Relaxed structures: Sr2Ag

Films of Sr2Ag with (001) faces were cut to different thicknesses. Each has the bulk's composition, and bare surfaces. The in-plane lattice was held at the bulk's, and all atoms relaxed.

The (001) surface of Sr2Ag (C2/m), 7.5 Å film, relaxed in PBEsol:
6
Lattice="7.32 0.0075 0 -1.2636 4.1037 0 0 0 19.2732" pbc="T T F"
Sr 1.458 2.695 6.545
Ag 3.232 0.995 8.495
Sr 5.105 3.818 8.605
Sr 1.633 2.749 10.669
Ag 4.769 1.468 10.778
Sr 5.279 3.872 12.728

The (001) surface of Sr2Ag (C2/m), 7.5 Å film, relaxed in r2SCAN:
6
Lattice="7.557 0.0536 0 -1.2787 4.1529 0 0 0 19.2732" pbc="T T F"
Sr 1.493 2.733 6.53
Ag 3.384 1.042 8.473
Sr 5.257 3.892 8.585
Sr 1.74 2.809 10.689
Ag 4.891 1.506 10.8
Sr 5.504 3.968 12.744

The (001) surface of Sr2Ag (C2/m), 22.5 Å film, relaxed in PBEsol:
18
Lattice="7.32 0.0075 0 -1.2636 4.1037 0 0 0 34.3042" pbc="T T F"
Sr 1.433 2.687 6.543
Ag 3.262 1.005 8.475
Sr 5.035 3.797 8.662
Sr 1.571 2.73 10.583
Ag 4.584 1.412 10.946
Sr 5.455 3.926 12.779
Sr 3.189 0.982 14.034
Ag 4.082 3.503 15.852
Sr -0.276 2.161 16.24
Sr 3.584 1.103 18.064
Ag 5.281 3.872 18.453
Sr 0.118 2.283 20.27
Sr 3.908 3.45 21.525
Ag 6.043 1.861 23.358
Sr 1.736 0.535 23.721
Sr 4.328 3.579 25.642
Ag 0.045 2.26 25.829
Sr 1.875 0.577 27.761

The (001) surface of Sr2Ag (C2/m), 22.5 Å film, relaxed in r2SCAN:
18
Lattice="7.557 0.0536 0 -1.2787 4.1529 0 0 0 34.3042" pbc="T T F"
Sr 1.493 2.733 6.423
Ag 3.421 1.053 8.358
Sr 5.206 3.876 8.55
Sr 1.659 2.784 10.486
Ag 4.71 1.45 10.872
Sr 5.652 4.014 12.703
Sr 3.297 1.015 14.009
Ag 4.266 3.587 15.827
Sr -0.294 2.183 16.241
Sr 3.728 1.148 18.063
Ag 5.447 3.95 18.477
Sr 0.138 2.316 20.296
Sr 4.061 3.524 21.601
Ag 6.281 1.934 23.432
Sr 1.776 0.547 23.819
Sr 4.507 3.661 25.754
Ag 0.014 2.278 25.946
Sr 1.942 0.598 27.881
